Relaxed structures: IrSn

Biaxial strain was applied to IrSn in the (11-20) plane. Positive strain is tensile. The atoms and the rest of the lattice relaxed, so that the only stress is the imposed one.

IrSn (P63/mmc), relaxed in PBEsol (GPAW):
{"group": "P6_3/mmc", "cell": {"a": 3.972, "c": 5.592}, "sites": [["Ir", "2a", 0, 0, 0], ["Sn", "2c", "1/3", "2/3", 0.25]]}

IrSn (P63/mmc), relaxed in BEEF-vdW (VASP):
{"group": "P6_3/mmc", "cell": {"a": 4.043, "c": 5.712}, "sites": [["Ir", "2a", 0, 0, 0], ["Sn", "2c", "1/3", "2/3", 0.25]]}

IrSn (P63/mmc), relaxed in revTPSS (VASP):
{"group": "P6_3/mmc", "cell": {"a": 3.96, "c": 5.617}, "sites": [["Ir", "2a", 0, 0, 0], ["Sn", "2c", "1/3", "2/3", 0.25]]}

IrSn (P63/mmc), relaxed in LDA (SIESTA):
{"group": "P6_3/mmc", "cell": {"a": 3.976, "c": 5.561}, "sites": [["Ir", "2a", 0, 0, 0], ["Sn", "2c", "1/3", "2/3", 0.25]]}

IrSn (P63/mmc), -1.5% biaxial strain in the (11-20) plane, relaxed in r2SCAN (VASP):
{"group": "Cmcm", "cell": {"a": 4.067, "b": 6.813, "c": 5.558}, "sites": [["Ir", "4a", 0, 0, 0], ["Sn", "4c", 0, 0.338, 0.75]]}

IrSn (P63/mmc), -1.5% biaxial strain in the (11-20) plane, relaxed in PBEsol (GPAW):
{"group": "Cmcm", "cell": {"a": 4.048, "b": 6.777, "c": 5.508}, "sites": [["Ir", "4a", 0, 0, 0], ["Sn", "4c", 0, 0.3383, 0.75]]}

IrSn (P63/mmc), -1.5% biaxial strain in the (11-20) plane, relaxed in BEEF-vdW (VASP):
{"group": "Cmcm", "cell": {"a": 4.118, "b": 6.897, "c": 5.627}, "sites": [["Ir", "4a", 0, 0, 0], ["Sn", "4c", 0, 0.3382, 0.75]]}

IrSn (P63/mmc), -1.5% biaxial strain in the (11-20) plane, relaxed in HSE06 (VASP):
{"group": "Cmcm", "cell": {"a": 4.044, "b": 6.765, "c": 5.574}, "sites": [["Ir", "4a", 0, 0, 0], ["Sn", "4c", 0, 0.3388, 0.75]]}

IrSn (P63/mmc), -1.5% biaxial strain in the (11-20) plane, relaxed in LDA (SIESTA):
{"group": "Cmcm", "cell": {"a": 4.06, "b": 6.783, "c": 5.477}, "sites": [["Ir", "4a", 0, 0, 0], ["Sn", "4c", 0, 0.3388, 0.75]]}

IrSn (P63/mmc), -0.75% biaxial strain in the (11-20) plane, relaxed in r2SCAN (VASP):
{"group": "Cmcm", "cell": {"a": 4.029, "b": 6.865, "c": 5.6}, "sites": [["Ir", "4a", 0, 0, 0], ["Sn", "4c", 0, 0.3356, 0.75]]}

IrSn (P63/mmc), -0.75% biaxial strain in the (11-20) plane, relaxed in PBEsol (GPAW):
{"group": "Cmcm", "cell": {"a": 4.01, "b": 6.829, "c": 5.55}, "sites": [["Ir", "4a", 0, 0, 0], ["Sn", "4c", 0, 0.3357, 0.75]]}

IrSn (P63/mmc), -0.75% biaxial strain in the (11-20) plane, relaxed in BEEF-vdW (VASP):
{"group": "Cmcm", "cell": {"a": 4.081, "b": 6.95, "c": 5.67}, "sites": [["Ir", "4a", 0, 0, 0], ["Sn", "4c", 0, 0.3357, 0.75]]}

IrSn (P63/mmc), -0.75% biaxial strain in the (11-20) plane, relaxed in HSE06 (VASP):
{"group": "Cmcm", "cell": {"a": 4.003, "b": 6.816, "c": 5.616}, "sites": [["Ir", "4a", 0, 0, 0], ["Sn", "4c", 0, 0.336, 0.75]]}

IrSn (P63/mmc), -0.75% biaxial strain in the (11-20) plane, relaxed in LDA (SIESTA):
{"group": "Cmcm", "cell": {"a": 4.018, "b": 6.834, "c": 5.519}, "sites": [["Ir", "4a", 0, 0, 0], ["Sn", "4c", 0, 0.336, 0.75]]}

IrSn (P63/mmc), +0.75% biaxial strain in the (11-20) plane, relaxed in r2SCAN (VASP):
{"group": "Cmcm", "cell": {"a": 3.957, "b": 6.969, "c": 5.685}, "sites": [["Ir", "4a", 0, 0, 0], ["Sn", "4c", 0, 0.3311, 0.25]]}

IrSn (P63/mmc), +0.75% biaxial strain in the (11-20) plane, relaxed in PBEsol (GPAW):
{"group": "Cmcm", "cell": {"a": 3.934, "b": 6.932, "c": 5.634}, "sites": [["Ir", "4a", 0, 0, 0], ["Sn", "4c", 0, 0.331, 0.25]]}

IrSn (P63/mmc), +0.75% biaxial strain in the (11-20) plane, relaxed in BEEF-vdW (VASP):
{"group": "Cmcm", "cell": {"a": 4.006, "b": 7.055, "c": 5.755}, "sites": [["Ir", "4a", 0, 0, 0], ["Sn", "4c", 0, 0.3311, 0.25]]}

IrSn (P63/mmc), +0.75% biaxial strain in the (11-20) plane, relaxed in HSE06 (VASP):
{"group": "Cmcm", "cell": {"a": 3.924, "b": 6.919, "c": 5.701}, "sites": [["Ir", "4a", 0, 0, 0], ["Sn", "4c", 0, 0.3306, 0.25]]}

IrSn (P63/mmc), +0.75% biaxial strain in the (11-20) plane, relaxed in LDA (SIESTA):
{"group": "Cmcm", "cell": {"a": 3.932, "b": 6.938, "c": 5.602}, "sites": [["Ir", "4a", 0, 0, 0], ["Sn", "4c", 0, 0.3306, 0.25]]}

IrSn (P63/mmc), +1.5% biaxial strain in the (11-20) plane, relaxed in r2SCAN (VASP):
{"group": "Cmcm", "cell": {"a": 3.92, "b": 7.021, "c": 5.727}, "sites": [["Ir", "4a", 0, 0, 0], ["Sn", "4c", 0, 0.3289, 0.25]]}

IrSn (P63/mmc), +1.5% biaxial strain in the (11-20) plane, relaxed in PBEsol (GPAW):
{"group": "Cmcm", "cell": {"a": 3.895, "b": 6.984, "c": 5.676}, "sites": [["Ir", "4a", 0, 0, 0], ["Sn", "4c", 0, 0.3285, 0.25]]}

IrSn (P63/mmc), +1.5% biaxial strain in the (11-20) plane, relaxed in BEEF-vdW (VASP):
{"group": "Cmcm", "cell": {"a": 3.969, "b": 7.108, "c": 5.798}, "sites": [["Ir", "4a", 0, 0, 0], ["Sn", "4c", 0, 0.3288, 0.25]]}

IrSn (P63/mmc), +1.5% biaxial strain in the (11-20) plane, relaxed in revTPSS (VASP):
{"group": "Cmcm", "cell": {"a": 3.876, "b": 6.961, "c": 5.701}, "sites": [["Ir", "4a", 0, 0, 0], ["Sn", "4c", 0, 0.328, 0.25]]}

IrSn (P63/mmc), +1.5% biaxial strain in the (11-20) plane, relaxed in HSE06 (VASP):
{"group": "Cmcm", "cell": {"a": 3.884, "b": 6.971, "c": 5.744}, "sites": [["Ir", "4a", 0, 0, 0], ["Sn", "4c", 0, 0.3281, 0.25]]}

IrSn (P63/mmc), +1.5% biaxial strain in the (11-20) plane, relaxed in LDA (SIESTA):
{"group": "Cmcm", "cell": {"a": 3.887, "b": 6.989, "c": 5.644}, "sites": [["Ir", "4a", 0, 0, 0], ["Sn", "4c", 0, 0.3278, 0.25]]}

IrSn (P63/mmc), +1.5% biaxial strain in the (11-20) plane, other dimensions held, relaxed in r2SCAN (VASP):
{"group": "Cmcm", "cell": {"a": 3.993, "b": 7.021, "c": 5.727}, "sites": [["Ir", "4a", 0, 0, 0], ["Sn", "4c", 0, 0.3314, 0.25]]}

IrSn (P63/mmc), +1.5% biaxial strain in the (11-20) plane, other dimensions held, relaxed in PBEsol (GPAW):
{"group": "Cmcm", "cell": {"a": 3.972, "b": 6.984, "c": 5.676}, "sites": [["Ir", "4a", 0, 0, 0], ["Sn", "4c", 0, 0.3313, 0.25]]}

IrSn (P63/mmc), +1.5% biaxial strain in the (11-20) plane, other dimensions held, relaxed in BEEF-vdW (VASP):
{"group": "Cmcm", "cell": {"a": 4.043, "b": 7.108, "c": 5.798}, "sites": [["Ir", "4a", 0, 0, 0], ["Sn", "4c", 0, 0.3314, 0.25]]}

IrSn (P63/mmc), +1.5% biaxial strain in the (11-20) plane, other dimensions held, relaxed in HSE06 (VASP):
{"group": "Cmcm", "cell": {"a": 3.965, "b": 6.971, "c": 5.744}, "sites": [["Ir", "4a", 0, 0, 0], ["Sn", "4c", 0, 0.3311, 0.25]]}

IrSn (P63/mmc), +1.5% biaxial strain in the (11-20) plane, other dimensions held, relaxed in LDA (SIESTA):
{"group": "Cmcm", "cell": {"a": 3.976, "b": 6.989, "c": 5.644}, "sites": [["Ir", "4a", 0, 0, 0], ["Sn", "4c", 0, 0.3312, 0.25]]}
